Relaxed structures from a DFT study of Fe on Ga's site in ZnInGaO4 (R3m); ordered model

They can include metastable forms, forms that only their symmetry keeps from distorting, and reference structures, such as a clean host or a free molecule. Many lattices were held, and may come from another functional.

A supercell with the defect (1 Fe, 8 Ga, 9 In, 36 O and 9 Zn atoms, charge +1, net moment 4 μB), relaxed in r2SCAN:
63
Lattice="-4.9757 -8.6182 0 -9.9514 0 0 3.3171 -3.8303 -8.603" pbc="T T T"
O -8.292 -10.531 -8.051
O 1.662 -4.785 -8.051
O -4.97 -10.528 -8.032
O -1.664 -10.527 -8.042
O -6.628 -7.657 -8.031
O -0.008 -7.661 -8.044
O -4.974 -4.793 -8.042
O -1.664 -4.792 -8.045
O -3.317 -7.66 -7.95
Ga -11.6 -10.536 -6.073
Ga -8.295 -10.535 -6.074
Ga -4.988 -10.538 -6.067
O -9.95 -9.58 -6.089
O -6.64 -9.58 -6.079
O -3.318 -9.547 -6.094
Ga -9.946 -7.672 -6.072
Ga -6.644 -7.67 -6.066
Fe -3.318 -7.662 -6.065
O -8.297 -6.707 -6.091
O -4.95 -6.719 -6.094
O -1.686 -6.719 -6.1
Ga -8.294 -4.789 -6.076
Ga -4.972 -4.778 -6.073
Ga -1.665 -4.778 -6.072
O -6.633 -3.831 -6.088
O -3.319 -3.828 -6.089
O -0.005 -3.833 -6.092
O -3.318 -7.662 -4.211
O -9.965 -7.654 -4.124
O -6.624 -7.65 -4.117
O -8.295 -4.789 -4.12
O -4.975 -4.803 -4.124
O -1.66 -4.803 -4.124
O -6.647 -1.908 -4.124
O -3.322 -1.918 -4.113
O 0.014 -1.912 -4.117
In -6.636 -3.832 -3.064
In -13.267 -9.596 -3.03
In -9.952 -9.574 -3.049
In -6.635 -9.577 -3.046
In -11.591 -6.692 -3.031
In -8.295 -6.699 -3.045
In -4.992 -6.692 -3.03
In -9.949 -3.834 -3.045
In -3.316 -3.831 -3.049
O -11.629 -8.607 -1.999
O -8.293 -8.612 -1.986
O -4.952 -8.605 -1.998
O -3.317 -5.767 -2
O -9.942 -5.74 -1.974
O -6.637 -5.728 -1.966
O -8.278 -2.884 -1.966
O -4.988 -2.88 -1.979
O -1.654 -2.875 -1.985
Zn -11.612 -8.611 -0.013
Zn -8.29 -8.616 -0.009
Zn -4.975 -8.617 -0.01
Zn -6.638 -5.771 -0.01
Zn -9.949 -5.743 -0.003
Zn -3.314 -5.748 -0.014
Zn -8.317 -2.861 -0.009
Zn -4.951 -2.857 -0.019
Zn -1.656 -2.869 -0.009

A supercell with the defect (1 Fe, 24 Ga, 25 In, 100 O and 25 Zn atoms, charge +1, net moment 4 μB), relaxed in r2SCAN:
175
Lattice="-8.2929 -4.7879 8.603 0 9.5758 8.603 -8.2929 4.7879 -8.603" pbc="T T T"
Ga -9.95 3.831 -6.075
Ga -6.635 3.831 -6.075
O -8.293 4.788 -6.076
Ga -8.293 6.702 -6.075
O -9.953 3.829 -4.114
O -6.632 3.829 -4.114
O -8.293 6.705 -4.114
In -8.293 4.788 -3.064
In -13.271 1.914 -3.047
In -9.954 1.916 -3.044
In -6.632 1.916 -3.045
In -3.314 1.914 -3.047
In -11.61 4.786 -3.045
In -4.975 4.786 -3.045
In -9.95 7.662 -3.045
In -6.636 7.662 -3.045
In -8.293 10.536 -3.047
O -11.609 2.873 -1.978
O -8.293 2.885 -1.968
O -4.977 2.873 -1.978
O -9.941 5.739 -1.968
O -6.645 5.739 -1.968
O -8.293 8.617 -1.978
Zn -8.293 2.844 -0.014
Zn -11.617 2.869 -0.01
Zn -4.968 2.869 -0.01
Zn -9.976 5.76 -0.015
Zn -6.609 5.76 -0.015
Zn -8.293 8.626 -0.01
O -13.268 1.916 0.56
O -9.945 1.923 0.568
O -6.64 1.923 0.568
O -3.318 1.916 0.56
O -11.6 4.789 0.568
O -4.986 4.789 0.568
O -9.947 7.651 0.568
O -6.638 7.651 0.568
O -8.293 10.533 0.56
O -8.293 4.788 0.655
Ga -11.613 -0.958 2.529
Ga -8.293 -0.96 2.526
Ga -4.973 -0.958 2.529
O -13.271 -0.001 2.518
O -9.952 0.002 2.51
O -6.634 0.002 2.51
O -3.315 -0.001 2.518
Ga -13.278 1.91 2.53
Ga -9.966 1.911 2.534
Ga -6.619 1.911 2.534
Ga -3.307 1.91 2.53
O -14.929 2.872 2.518
O -11.618 2.868 2.521
O -8.293 2.903 2.51
O -4.968 2.868 2.521
O -1.656 2.872 2.518
Ga -14.929 4.786 2.529
Ga -11.621 4.777 2.534
Fe -8.293 4.788 2.54
Ga -4.964 4.777 2.534
Ga -1.656 4.786 2.529
O -13.267 5.745 2.51
O -9.926 5.73 2.51
O -6.66 5.73 2.51
O -3.318 5.744 2.51
Ga -13.27 7.662 2.526
Ga -9.948 7.676 2.534
Ga -6.638 7.676 2.534
Ga -3.315 7.662 2.526
O -11.608 8.618 2.51
O -8.293 8.627 2.521
O -4.977 8.618 2.51
Ga -11.609 10.536 2.529
Ga -8.293 10.545 2.53
Ga -4.976 10.536 2.529
O -9.951 11.494 2.518
O -6.634 11.494 2.518
O -8.293 4.788 4.393
O -11.61 -0.957 4.484
O -8.293 -0.958 4.479
O -4.976 -0.957 4.484
O -13.272 1.913 4.49
O -9.939 1.922 4.48
O -6.646 1.922 4.48
O -3.313 1.913 4.49
O -14.927 4.788 4.484
O -11.598 4.795 4.48
O -4.987 4.795 4.48
O -1.659 4.788 4.484
O -9.952 7.647 4.48
O -6.634 7.647 4.48
O -13.268 7.661 4.479
O -3.317 7.661 4.479
O -11.61 10.533 4.484
O -8.293 10.538 4.49
O -4.976 10.533 4.484
In -8.293 -2.876 5.553
In -9.952 -0.009 5.558
In -6.634 -0.009 5.558
In -8.293 2.848 5.574
In -11.612 2.871 5.554
In -4.973 2.871 5.553
In -13.277 5.75 5.558
In -3.309 5.75 5.558
In -9.973 5.758 5.574
In -6.613 5.758 5.574
In -14.93 8.62 5.553
In -11.618 8.623 5.558
In -8.293 8.621 5.553
In -4.968 8.623 5.558
In -1.656 8.62 5.553
O -9.951 -1.919 6.619
O -6.635 -1.919 6.619
O -8.293 0.947 6.623
O -11.607 0.961 6.619
O -4.979 0.961 6.619
O -13.264 3.831 6.619
O -9.931 3.842 6.599
O -6.655 3.842 6.599
O -3.322 3.831 6.619
O -14.93 6.705 6.619
O -11.619 6.708 6.623
O -8.293 6.679 6.599
O -4.966 6.708 6.623
O -1.656 6.705 6.619
O -13.272 9.577 6.619
O -9.95 9.571 6.619
O -6.636 9.571 6.619
O -3.314 9.577 6.619
Zn -9.948 -1.92 8.592
Zn -6.637 -1.92 8.592
Zn -8.293 0.949 8.601
Zn -11.604 0.957 8.594
Zn -4.981 0.957 8.594
Zn -13.266 3.836 8.594
Zn -9.95 3.831 8.593
Zn -6.636 3.831 8.593
Zn -3.319 3.836 8.594
Zn -14.93 6.708 8.592
Zn -11.617 6.707 8.601
Zn -8.293 6.701 8.593
Zn -4.968 6.708 8.601
Zn -1.655 6.708 8.592
Zn -13.274 9.576 8.592
Zn -9.955 9.571 8.594
Zn -6.63 9.571 8.594
Zn -3.311 9.576 8.592
O -8.293 2.87 9.147
O -9.953 5.747 9.147
O -6.632 5.747 9.147
O -8.293 -2.876 9.162
O -9.955 -0.005 9.16
O -6.63 -0.005 9.16
O -11.61 2.873 9.152
O -4.975 2.873 9.152
O -13.275 5.745 9.16
O -3.31 5.745 9.16
O -14.93 8.62 9.162
O -11.613 8.624 9.16
O -8.293 8.619 9.152
O -4.973 8.624 9.16
O -1.655 8.62 9.162
O -8.293 0.957 11.109
Ga -8.293 2.873 11.126
O -9.951 3.831 11.104
O -6.634 3.831 11.104
Ga -9.951 5.746 11.126
Ga -6.634 5.746 11.126
O -11.61 6.703 11.109
O -8.293 6.703 11.104
O -4.975 6.703 11.109
O -8.293 2.873 13.08
O -9.951 5.746 13.08
O -6.634 5.746 13.08
O -8.293 4.788 15.219
Zn -8.293 4.788 17.191

A supercell with the defect (1 Fe, 8 Ga, 9 In, 36 O and 9 Zn atoms, charge +1, net moment 4 μB), relaxed in HSE06:
63
Lattice="-4.9688 -8.6062 0 -9.9376 0 0 3.3125 -3.825 -8.6122" pbc="T T T"
O -8.28 -10.517 -8.051
O 1.66 -4.778 -8.05
O -4.965 -10.514 -8.03
O -1.658 -10.514 -8.041
O -0.005 -7.652 -8.044
O -6.62 -7.647 -8.03
O -4.966 -4.784 -8.041
O -1.662 -4.783 -8.044
O -3.312 -7.649 -7.946
Ga -11.58 -10.523 -6.075
Ga -8.283 -10.52 -6.076
Ga -4.983 -10.524 -6.068
O -9.935 -9.567 -6.085
O -6.631 -9.567 -6.075
O -3.312 -9.534 -6.093
Ga -9.93 -7.663 -6.075
Ga -6.637 -7.661 -6.068
Fe -3.313 -7.651 -6.069
O -8.285 -6.697 -6.088
O -4.943 -6.709 -6.093
O -1.684 -6.71 -6.099
Ga -8.282 -4.782 -6.078
Ga -4.965 -4.768 -6.074
Ga -1.663 -4.769 -6.075
O -6.624 -3.825 -6.086
O -3.315 -3.821 -6.085
O -0.004 -3.828 -6.088
O -3.313 -7.652 -4.222
O -9.95 -7.644 -4.126
O -6.615 -7.639 -4.119
O -8.282 -4.782 -4.12
O -4.969 -4.795 -4.124
O -1.657 -4.796 -4.126
O -6.637 -1.907 -4.124
O -3.317 -1.915 -4.114
O 0.015 -1.91 -4.119
In -9.937 -9.561 -3.059
In -6.626 -9.563 -3.056
In -8.282 -6.69 -3.053
In -9.934 -3.828 -3.053
In -6.626 -3.826 -3.069
In -3.311 -3.825 -3.059
In -13.248 -9.587 -3.038
In -11.571 -6.681 -3.04
In -4.988 -6.68 -3.038
O -11.614 -8.593 -2.017
O -8.28 -8.6 -2
O -4.942 -8.591 -2.016
O -3.311 -5.762 -2.018
O -9.926 -5.731 -1.988
O -6.628 -5.72 -1.977
O -8.267 -2.88 -1.976
O -4.979 -2.875 -1.991
O -1.65 -2.871 -1.999
Zn -11.595 -8.598 -0.021
Zn -8.278 -8.604 -0.014
Zn -4.967 -8.604 -0.017
Zn -6.627 -5.773 -0.012
Zn -9.936 -5.735 -0.009
Zn -3.308 -5.741 -0.021
Zn -8.314 -2.851 -0.012
Zn -1.654 -2.866 -0.014
Zn -4.934 -2.848 -0.024

A supercell with the defect (1 Fe, 8 Ga, 9 In, 36 O and 9 Zn atoms, charge +1, net moment 4 μB), relaxed in PBEsol:
63
Lattice="-4.9748 -8.6167 0 -9.9497 0 0 3.3166 -3.8296 -8.5971" pbc="T T T"
O -8.29 -10.529 -8.049
O -4.967 -10.523 -8.029
O -1.665 -10.523 -8.039
O -6.623 -7.654 -8.029
O -0.009 -7.659 -8.042
O -4.972 -4.795 -8.039
O -1.664 -4.793 -8.042
O 1.662 -4.784 -8.048
O -3.316 -7.658 -7.937
Ga -11.598 -10.533 -6.069
Ga -8.293 -10.533 -6.069
Ga -4.986 -10.535 -6.062
O -9.947 -9.579 -6.087
O -6.639 -9.579 -6.077
O -3.317 -9.543 -6.086
Ga -9.945 -7.671 -6.068
Ga -6.641 -7.669 -6.062
Fe -3.318 -7.661 -6.056
O -8.295 -6.707 -6.091
O -4.947 -6.72 -6.087
O -1.687 -6.719 -6.094
Ga -8.292 -4.788 -6.073
Ga -4.97 -4.779 -6.069
Ga -1.665 -4.778 -6.068
O -6.631 -3.83 -6.087
O -3.318 -3.827 -6.087
O -0.005 -3.831 -6.091
O -3.317 -7.661 -4.208
O -9.962 -7.653 -4.119
O -6.623 -7.649 -4.112
O -8.293 -4.789 -4.117
O -4.973 -4.802 -4.119
O -1.659 -4.801 -4.119
O -6.645 -1.907 -4.119
O -3.321 -1.917 -4.107
O 0.014 -1.912 -4.112
In -6.634 -3.831 -3.061
In -13.264 -9.593 -3.028
In -9.95 -9.573 -3.044
In -6.634 -9.575 -3.041
In -11.59 -6.692 -3.03
In -8.292 -6.698 -3.041
In -4.989 -6.691 -3.028
In -9.946 -3.833 -3.041
In -3.315 -3.83 -3.045
O -11.626 -8.605 -1.996
O -8.291 -8.61 -1.982
O -4.951 -8.603 -1.995
O -3.315 -5.766 -1.997
O -9.94 -5.739 -1.973
O -6.635 -5.727 -1.966
O -8.276 -2.883 -1.965
O -4.987 -2.879 -1.977
O -1.652 -2.875 -1.982
Zn -11.609 -8.61 -0.013
Zn -8.288 -8.613 -0.007
Zn -4.974 -8.615 -0.009
Zn -6.635 -5.761 -0.009
Zn -9.946 -5.741 -0.003
Zn -3.313 -5.747 -0.013
Zn -8.308 -2.864 -0.009
Zn -4.956 -2.86 -0.017
Zn -1.655 -2.869 -0.007
